Relaxed structures: BiGaO2S

In BiGaO2S, every Ga atom was replaced by Al, Sc or In. Each began in the structure of BiGaO2S, and the atoms and the lattice relaxed within its symmetry.

BiGaO2S (P4mm), relaxed in BEEF-vdW (VASP):
{"group": "P4mm", "cell": {"a": 3.836, "c": 5.741}, "sites": [["Bi", "1a", 0, 0, 0.006], ["Ga", "1b", 0.5, 0.5, 0.3754], ["O", "2c", 0, 0.5, 0.2505], ["S", "1b", 0.5, 0.5, 0.7662]]}

BiGaO2S (P4mm), relaxed in LDA (CP2K):
{"group": "P4mm", "cell": {"a": 3.76, "c": 5.586}, "sites": [["Bi", "1a", 0, 0, 0.9997], ["Ga", "1b", 0.5, 0.5, 0.3728], ["O", "2c", 0, 0.5, 0.2526], ["S", "1b", 0.5, 0.5, 0.771]]}

BiAlO2S (P4mm), relaxed in PBEsol (our DFT code):
{"group": "P4mm", "cell": {"a": 3.709, "c": 5.514}, "sites": [["Al", "1b", 0.5, 0.5, 0.3546], ["Bi", "1a", 0, 0, 0.9967], ["O", "2c", 0, 0.5, 0.2644], ["S", "1b", 0.5, 0.5, 0.7684]]}

BiAlO2S (P4mm), relaxed in BEEF-vdW (VASP):
{"group": "P4mm", "cell": {"a": 3.749, "c": 5.636}, "sites": [["Al", "1b", 0.5, 0.5, 0.3586], ["Bi", "1a", 0, 0, 0.9986], ["O", "2c", 0, 0.5, 0.2644], ["S", "1b", 0.5, 0.5, 0.7626]]}

BiAlO2S (P4mm), relaxed in r2SCAN+D3(BJ) (our DFT code):
{"group": "P4mm", "cell": {"a": 3.7, "c": 5.528}, "sites": [["Al", "1b", 0.5, 0.5, 0.3561], ["Bi", "1a", 0, 0, 0.9987], ["O", "2c", 0, 0.5, 0.2643], ["S", "1b", 0.5, 0.5, 0.7652]]}

BiAlO2S (P4mm), relaxed in LDA (CP2K):
{"group": "P4mm", "cell": {"a": 3.69, "c": 5.497}, "sites": [["Al", "1b", 0.5, 0.5, 0.3553], ["Bi", "1a", 0, 0, 0.9947], ["O", "2c", 0, 0.5, 0.2658], ["S", "1b", 0.5, 0.5, 0.767]]}

BiScO2S (P4mm), relaxed in PBEsol (our DFT code):
{"group": "P4mm", "cell": {"a": 3.872, "c": 5.802}, "sites": [["Bi", "1a", 0, 0, 0.0061], ["O", "2c", 0, 0.5, 0.2449], ["S", "1b", 0.5, 0.5, 0.7904], ["Sc", "1b", 0.5, 0.5, 0.3623]]}

BiScO2S (P4mm), relaxed in BEEF-vdW (VASP):
{"group": "P4mm", "cell": {"a": 3.94, "c": 5.906}, "sites": [["Bi", "1a", 0, 0, 0.0082], ["O", "2c", 0, 0.5, 0.2457], ["S", "1b", 0.5, 0.5, 0.7855], ["Sc", "1b", 0.5, 0.5, 0.3634]]}

BiScO2S (P4mm), relaxed in r2SCAN+D3(BJ) (our DFT code):
{"group": "P4mm", "cell": {"a": 3.882, "c": 5.808}, "sites": [["Bi", "1a", 0, 0, 0.0084], ["O", "2c", 0, 0.5, 0.2443], ["S", "1b", 0.5, 0.5, 0.7887], ["Sc", "1b", 0.5, 0.5, 0.3629]]}

BiScO2S (P4mm), relaxed in LDA (CP2K):
{"group": "P4mm", "cell": {"a": 3.857, "c": 5.759}, "sites": [["Bi", "1a", 0, 0, 0.0037], ["O", "2c", 0, 0.5, 0.2469], ["S", "1b", 0.5, 0.5, 0.7897], ["Sc", "1b", 0.5, 0.5, 0.3615]]}

BiInO2S (P4mm), relaxed in PBEsol (our DFT code):
{"group": "P4mm", "cell": {"a": 3.914, "c": 5.921}, "sites": [["Bi", "1a", 0, 0, 0.0101], ["In", "1b", 0.5, 0.5, 0.3845], ["O", "2c", 0, 0.5, 0.232], ["S", "1b", 0.5, 0.5, 0.7899]]}

BiInO2S (P4mm), relaxed in BEEF-vdW (VASP):
{"group": "P4mm", "cell": {"a": 3.984, "c": 6.059}, "sites": [["Bi", "1a", 0, 0, 0.014], ["In", "1b", 0.5, 0.5, 0.3857], ["O", "2c", 0, 0.5, 0.232], ["S", "1b", 0.5, 0.5, 0.785]]}

BiInO2S (P4mm), relaxed in r2SCAN+D3(BJ) (our DFT code):
{"group": "P4mm", "cell": {"a": 3.915, "c": 5.93}, "sites": [["Bi", "1a", 0, 0, 0.0125], ["In", "1b", 0.5, 0.5, 0.3835], ["O", "2c", 0, 0.5, 0.2327], ["S", "1b", 0.5, 0.5, 0.7871]]}

BiInO2S (P4mm), relaxed in LDA (CP2K):
{"group": "P4mm", "cell": {"a": 3.9, "c": 5.894}, "sites": [["Bi", "1a", 0, 0, 0.0074], ["In", "1b", 0.5, 0.5, 0.3854], ["O", "2c", 0, 0.5, 0.2326], ["S", "1b", 0.5, 0.5, 0.7907]]}

BiInO2S (P4mm), held on the lattice of BiGaO2S, relaxed in r2SCAN (our DFT code):
{"group": "P4mm", "cell": {"a": 3.781, "c": 5.647}, "sites": [["Bi", "1a", 0, 0, 0.9977], ["In", "1b", 0.5, 0.5, 0.3883], ["O", "2c", 0, 0.5, 0.2321], ["S", "1b", 0.5, 0.5, 0.7984]]}

BiInO2S (P4mm), held on the lattice of BiGaO2S, relaxed in PBEsol (our DFT code):
{"group": "P4mm", "cell": {"a": 3.774, "c": 5.608}, "sites": [["Bi", "1a", 0, 0, 0.9939], ["In", "1b", 0.5, 0.5, 0.3897], ["O", "2c", 0, 0.5, 0.2313], ["S", "1b", 0.5, 0.5, 0.8025]]}

BiInO2S (P4mm), held on the lattice of BiGaO2S, relaxed in BEEF-vdW (VASP):
{"group": "P4mm", "cell": {"a": 3.837, "c": 5.742}, "sites": [["Bi", "1a", 0, 0, 0.998], ["In", "1b", 0.5, 0.5, 0.3898], ["O", "2c", 0, 0.5, 0.2317], ["S", "1b", 0.5, 0.5, 0.7973]]}

BiInO2S (P4mm), held on the lattice of BiGaO2S, relaxed in r2SCAN+D3(BJ) (our DFT code):
{"group": "P4mm", "cell": {"a": 3.769, "c": 5.61}, "sites": [["Bi", "1a", 0, 0, 0.996], ["In", "1b", 0.5, 0.5, 0.3887], ["O", "2c", 0, 0.5, 0.232], ["S", "1b", 0.5, 0.5, 0.7999]]}

BiInO2S (P4mm), held on the lattice of BiGaO2S, relaxed in LDA (CP2K):
{"group": "P4mm", "cell": {"a": 3.76, "c": 5.586}, "sites": [["Bi", "1a", 0, 0, 0.9916], ["In", "1b", 0.5, 0.5, 0.3908], ["O", "2c", 0, 0.5, 0.2315], ["S", "1b", 0.5, 0.5, 0.8031]]}
